Relaxed structures: Ga2NAs

In Ga2NAs, every Ga atom was replaced by Al or In. Each began in the structure of Ga2NAs, and the atoms and the lattice relaxed within its symmetry.

Al2NAs (P3m1), relaxed in PBEsol (VASP):
{"group": "P3m1", "cell": {"a": 3.517, "c": 5.945}, "sites": [["Al", "1a", 0, 0, 0.0581], ["Al", "1b", "1/3", "2/3", 0.4509], ["As", "1b", "1/3", "2/3", 0.8645], ["N", "1a", 0, 0, 0.3765]]}

Al2NAs (P3m1), held on the lattice of Ga2NAs, relaxed in PBEsol (VASP):
{"group": "P3m1", "cell": {"a": 3.57, "c": 6.025}, "sites": [["Al", "1a", 0, 0, 0.0574], ["Al", "1b", "1/3", "2/3", 0.4515], ["As", "1b", "1/3", "2/3", 0.8668], ["N", "1a", 0, 0, 0.3743]]}
